Relaxed structures: Ca2Nb2O7

In Ca2Nb2O7, one Nb atom in 8 was replaced by Mo or Sn. All runs used one cell of 44 atoms, in which the atoms and the lattice relaxed.

Mo substituting for Nb in Ca2Nb2O7 (Fd-3m), 1 in 8, spin-polarized, relaxed in r2SCAN:
{"group": "P2/m", "cell": {"a": 7.353, "b": 7.383, "c": 10.428, "beta": 90.09}, "sites": [["Ca", "1a", 0, 0, 0], ["Ca", "1d", 0.5, 0, 0], ["Ca", "1f", 0, 0.5, 0.5], ["Ca", "1h", 0.5, 0.5, 0.5], ["Ca", "4o", 0.2494, 0.2519, 0.7516], ["Mo", "1g", 0.5, 0, 0.5], ["Nb", "1b", 0, 0.5, 0], ["Nb", "1c", 0, 0, 0.5], ["Nb", "1e", 0.5, 0.5, 0], ["Nb", "4o", 0.2517, 0.2495, 0.2508], ["O", "2m", 0.2482, 0, 0.1816], ["O", "2m", 0.2504, 0, 0.874], ["O", "2m", 0.2561, 0, 0.5645], ["O", "2n", 0.2487, 0.5, 0.3179], ["O", "2n", 0.2498, 0.5, 0.6254], ["O", "2n", 0.2504, 0.5, 0.9317], ["O", "4o", 0.0558, 0.1914, 0.3752], ["O", "4o", 0.0572, 0.3074, 0.1251], ["O", "4o", 0.4429, 0.1926, 0.3754], ["O", "4o", 0.4431, 0.3074, 0.1252]]}

Mo substituting for Nb in Ca2Nb2O7 (Fd-3m), 1 in 8, spin-polarized, relaxed in PBEsol:
{"group": "P2/m", "cell": {"a": 7.335, "b": 7.356, "c": 10.389, "beta": 90.09}, "sites": [["Ca", "1a", 0, 0, 0], ["Ca", "1d", 0.5, 0, 0], ["Ca", "1f", 0, 0.5, 0.5], ["Ca", "1h", 0.5, 0.5, 0.5], ["Ca", "4o", 0.2484, 0.2517, 0.7518], ["Mo", "1g", 0.5, 0, 0.5], ["Nb", "1b", 0, 0.5, 0], ["Nb", "1c", 0, 0, 0.5], ["Nb", "1e", 0.5, 0.5, 0], ["Nb", "4o", 0.251, 0.2495, 0.2508], ["O", "2m", 0.2478, 0, 0.181], ["O", "2m", 0.2502, 0, 0.8741], ["O", "2m", 0.2547, 0, 0.5639], ["O", "2n", 0.2503, 0.5, 0.3187], ["O", "2n", 0.2503, 0.5, 0.9313], ["O", "2n", 0.2506, 0.5, 0.6253], ["O", "4o", 0.0542, 0.1926, 0.3744], ["O", "4o", 0.057, 0.3072, 0.125], ["O", "4o", 0.4418, 0.1904, 0.3761], ["O", "4o", 0.4434, 0.3072, 0.1254]]}

Sn substituting for Nb in Ca2Nb2O7 (Fd-3m), 1 in 8, spin-polarized, relaxed in r2SCAN:
{"group": "P2/m", "cell": {"a": 7.369, "b": 7.395, "c": 10.44, "beta": 90.3}, "sites": [["Ca", "1a", 0, 0, 0], ["Ca", "1d", 0.5, 0, 0], ["Ca", "1f", 0, 0.5, 0.5], ["Ca", "1h", 0.5, 0.5, 0.5], ["Ca", "4o", 0.2489, 0.248, 0.7487], ["Nb", "1b", 0, 0.5, 0], ["Nb", "1c", 0, 0, 0.5], ["Nb", "1e", 0.5, 0.5, 0], ["Nb", "4o", 0.2532, 0.2494, 0.2519], ["O", "2m", 0.2449, 0, 0.5741], ["O", "2m", 0.249, 0, 0.182], ["O", "2m", 0.2525, 0, 0.8768], ["O", "2n", 0.2452, 0.5, 0.6236], ["O", "2n", 0.2464, 0.5, 0.3175], ["O", "2n", 0.2501, 0.5, 0.9301], ["O", "4o", 0.057, 0.3065, 0.1244], ["O", "4o", 0.0586, 0.1934, 0.3749], ["O", "4o", 0.4427, 0.3066, 0.1237], ["O", "4o", 0.4485, 0.203, 0.372], ["Sn", "1g", 0.5, 0, 0.5]]}

Sn substituting for Nb in Ca2Nb2O7 (Fd-3m), 1 in 8, spin-polarized, relaxed in PBEsol:
{"group": "P2/m", "cell": {"a": 7.35, "b": 7.368, "c": 10.41, "beta": 90.19}, "sites": [["Ca", "1a", 0, 0, 0], ["Ca", "1d", 0.5, 0, 0], ["Ca", "1f", 0, 0.5, 0.5], ["Ca", "1h", 0.5, 0.5, 0.5], ["Ca", "4o", 0.249, 0.2479, 0.7484], ["Nb", "1b", 0, 0.5, 0], ["Nb", "1c", 0, 0, 0.5], ["Nb", "1e", 0.5, 0.5, 0], ["Nb", "4o", 0.253, 0.2494, 0.2517], ["O", "2m", 0.2443, 0, 0.5755], ["O", "2m", 0.2492, 0, 0.1817], ["O", "2m", 0.2497, 0, 0.8762], ["O", "2n", 0.2454, 0.5, 0.3174], ["O", "2n", 0.247, 0.5, 0.6244], ["O", "2n", 0.2502, 0.5, 0.9302], ["O", "4o", 0.0571, 0.3064, 0.1245], ["O", "4o", 0.0589, 0.1936, 0.3752], ["O", "4o", 0.4428, 0.3059, 0.1234], ["O", "4o", 0.4496, 0.2046, 0.3717], ["Sn", "1g", 0.5, 0, 0.5]]}
